Relaxed structures: Pt3S2Se4

Films of Pt3S2Se4 with (010) faces were cut to different thicknesses. Each has the bulk's composition, and bare surfaces. Indices refer to the conventional cell of the ordered crystal (Cm). On the hexagonal axes of the simpler crystal in which S and Se aren't told apart, (010) is of the type {11-20}. The in-plane lattice was held at the bulk's, and all atoms relaxed.

Pt3S2Se4 (Cm), relaxed in LDA (GPAW):
{"group": "Cm", "cell": {"a": 11.324, "b": 3.679, "c": 7.901, "beta": 92.09}, "sites": [["Pt", "2a", 0.1654, 0.5, 0.3397], ["Pt", "2a", 0.3318, 0, 0.6697], ["Pt", "2a", 0.4963, 0.5, 0.997], ["S", "2a", 0.1391, 0, 0.5313], ["S", "2a", 0.3041, 0.5, 0.8608], ["Se", "2a", 0.0354, 0.5, 0.7957], ["Se", "2a", 0.1971, 0, 0.1347], ["Se", "2a", 0.3684, 0.5, 0.4687], ["Se", "2a", 0.4624, 0, 0.2023]]}

The (010) surface of Pt3S2Se4 (Cm), 3.7 Å film, relaxed in LDA (GPAW):
18
Lattice="7.9012 0.0438 0 -0.4756 11.3137 0 0 0 14.8537" pbc="T T F"
Se 7.417 3.658 5.699
Pt 5.032 3.781 5.986
S 2.798 3.99 5.957
Se 4.652 7.809 6.961
Pt 2.607 2.06 7.138
S 0.36 2.028 7.212
Se 1.833 10.974 7.169
Pt 7.617 5.532 7.256
Se 5.05 11.298 7.332
Se 5.288 5.641 7.522
S 0.122 7.685 7.642
Pt 7.379 11.189 7.598
Se 2.071 5.317 7.684
Pt 2.369 7.717 7.715
Se 4.89 2.152 7.892
Pt 4.794 9.438 8.868
S 2.56 9.647 8.897
Se 7.179 9.315 9.154

The (010) surface of Pt3S2Se4 (Cm), 5.6 Å film, relaxed in LDA (GPAW):
27
Lattice="7.9012 0.0438 0 -0.4756 11.3137 0 0 0 16.7074" pbc="T T F"
Se 6.195 0.373 6.628
Se 6.847 3.535 6.632
Se 4.018 7.215 6.613
Se 1.328 10.981 6.61
Pt 2.5 1.955 6.739
S 3.332 4.066 6.737
Pt -0.214 5.717 6.683
S 0.569 7.843 6.726
Pt 4.814 9.471 6.744
Pt 0.067 0.016 8.354
Se 4.42 1.418 8.354
S 0.815 2.292 8.354
Pt 5.063 3.811 8.354
Se 1.585 5.169 8.354
Se 5.796 6.182 8.354
Pt 2.274 7.57 8.354
Se 6.734 8.995 8.354
S 3.097 9.839 8.354
Pt 2.5 1.955 9.969
S 3.332 4.066 9.971
Pt -0.214 5.717 10.024
S 0.569 7.843 9.981
Pt 4.814 9.471 9.964
Se 6.195 0.373 10.079
Se 6.847 3.535 10.075
Se 4.018 7.215 10.095
Se 1.328 10.981 10.098

The (010) surface of Pt3S2Se4 (Cm), 7.4 Å film, relaxed in LDA (GPAW):
36
Lattice="7.9012 0.0438 0 -0.4756 11.3137 0 0 0 18.5611" pbc="T T F"
Se 0.719 11.269 6.237
Se 3.616 7.365 6.332
Se 6.446 0.26 6.367
S 1.198 7.615 6.383
Se 6.7 3.698 6.512
Pt 0.071 5.644 6.631
Pt 2.292 2.056 6.679
S 3.506 3.921 6.653
Pt 4.75 9.513 6.694
Pt 7.893 0.089 8.408
Se 4.326 1.446 8.392
Pt 5.087 3.793 8.395
Se 5.938 6.122 8.403
Se 6.544 9.104 8.359
S 3.206 9.723 8.443
S 0.911 2.215 8.467
Se 1.517 5.205 8.486
Pt 2.347 7.521 8.47
Pt 2.585 1.864 10.091
S 3.444 4.067 10.118
S 0.673 7.872 10.094
Se 1.279 10.862 10.075
Se 6.176 0.465 10.159
Se 6.782 3.447 10.202
Pt 7.656 5.745 10.154
Se 4.089 7.103 10.17
Pt 4.85 9.45 10.166
Pt 4.988 3.856 11.867
Pt 2.055 7.713 11.882
S 3.268 9.578 11.908
Pt -0.167 11.301 11.93
Se 6.462 9.355 12.049
Se 3.854 1.708 12.229
S 1.436 1.958 12.178
Se 6.208 5.917 12.194
Se 0.957 5.612 12.324
